Ni2SO6 (P42/mnm)

The starting structure is that of Cr2TeO6 (P42/mnm), with Cr replaced by Ni, and Te replaced by S.

Method
VASP relaxed the atoms and the lattice in PBE+U, with PBE PAW potentials (O, S, Ni_pv), a 520 eV cutoff, Gaussian smearing of 0.05 eV, U = 6.2 eV on Ni d and 5×5×3 k-points along the computed cell's own vectors. r2SCAN was run once at that geometry, with no U, from the same starting spins. The spins are collinear and spin–orbit coupling is left out, so no moment has an orbital part. An atom's moment is the part within a sphere round it, so the atoms' moments needn't add up to the cell's. In a test, such moments on V to Ni lay typically 0.2 to 0.4 μB from measured ordered moments. In a test, a search of spin orders like the one below ended with antiparallel spins for three in four known antiferromagnets, and with parallel ones for seven in eight ferromagnets.

Computing times, on virtual CPUs of a shared Intel Xeon server
Method | k-points | Work | Runs | Total CPU time
PBE+U (VASP) | 5×5×3 | 1 cell of 18 atoms, relaxed | 12 | 1.7 h
r2SCAN (VASP) | 5×5×3 | 1 cell of 18 atoms, fixed geometry | 1 | 13 min
A total includes any relaxation, mostly from another method's geometry, and further runs for band edges, spin states, other properties or references, whose cells and meshes can differ.

In a metal, r2SCAN tends to overstate moments. The PBE+U formation energy is against the pure elements, each relaxed by the same method but with no U on Ni. It includes the fitted corrections of Wang et al. (2021) that the Materials Project uses: −0.687 eV for each O and −2.541 eV for each Ni. In a test on known compounds, such values lay typically 0.05 eV per atom from measured enthalpies, and over 0.18 in one case of ten. It doesn't show whether the crystal is stable against other compounds.

Results
Net spin moment of the 18-atom cell: PBE+U gives 8.00 μB, r2SCAN gives 8.00 μB
Formation energy: PBE+U gives −1.047 eV/atom
Volume: PBE+U gives 9.43 Å³ per atom

In PBE+U the state given has parallel spins, and no gap or one of under 0.1 eV. Its spins started with sizes of 1 μB on Ni. The crystal was first relaxed from a start with parallel spins, and two other patterns of signs were then tried at that geometry. The first state is the one given. The nearest other had antiparallel spins that cancel, and lay 52 meV per atom of Ni above it. An order that wasn't tried may lie lower. The relaxation kept the symmetry of the atoms and their starting spins. Any distortions of under 0.02 Å were then averaged out.

Structure
The crystal is tetragonal, P42/mnm (No. 136), with a = 4.469 Å, c = 8.504 Å. These and the sites are of the conventional cell, and the computed one has 18 atoms.

Element | Site | Position | Spin moment in PBE+U (μB) | Spin moment in r2SCAN (μB)
O | 4g | 0.2688, 0.7312, 0 | 0.19 | 0.24
O | 8j | 0.1774, 0.1774, 0.1414 | 0.03 | 0.09
S | 2a | 0, 0, 0 | 0.03 | 0.03
Ni | 4e | 0, 0, 0.3339 | 1.70 | 1.52